Na9Ga4 (Cmcm)

This crystal was modelled from Na9Sn4 (Cmcm) by replacing Sn by Ga.

How was it computed?
r2SCAN: meta-GGA DFT, gave the structure
PBEsol: plane-wave DFT, relaxed for itself
PET-OMat-S: machine-learned potential, relaxed for itself

Computing times, on virtual CPUs of a shared Intel Xeon (Granite Rapids) server
Method | k-points | One run
r2SCAN | 7×7×1 | 3.6 min on 2 CPUs
PBEsol | 7×7×1 | 2.2 min on 2 CPUs
PET-OMat-S | n/a | under 1 s on 1 CPU
One run is the wall time to compute the 26-atom cell from scratch, at fixed geometry with those k-points, plus any analysis of its bands, orbitals and charges, which differs between methods.

The relaxed crystal lies within 0.1 Å of the higher symmetry P63/mmc. In a test of crystals so near a higher symmetry, about one in twenty had stopped over 1 meV per atom short of its minimum. The density of states is a broadened average over interpolated bands, and can be 20% or more from the value at the Fermi level itself.

Where are the atoms?
The crystal is orthorhombic, Cmcm (No. 63), with a = 5.339 Å, b = 9.252 Å, c = 27.199 Å. Its sites are Na 4c (0, 0.665, 1/4), 8f (0, 0.333, 0.0951), 8f (0, 0.001, 0.6840), 8f (0, 0.666, 0.1348), 8f (0, 0.667, 0.0178); Ga 8f (0, 0.332, 0.2061), 8f (0, 0.000, 0.5455).

What is known of its stability?
At 0 K, PET-OMat-S finds no imaginary vibration at the zone centre.

What does the calculation predict?
Method | Formation energy (eV/atom) | Volume per atom (Å³) | Bulk modulus (GPa) | Density of states within 0.4 eV of E_F (states/eV per atom)
r2SCAN | −0.032 | 25.84 | n/a | 0.38
PBEsol | 0.009 | 25.82 | n/a | 0.42
PET-OMat-S | −0.015 | 26.85 | 15 | n/a

It has no band gap in r2SCAN, and the states at the Fermi level are mainly Ga p.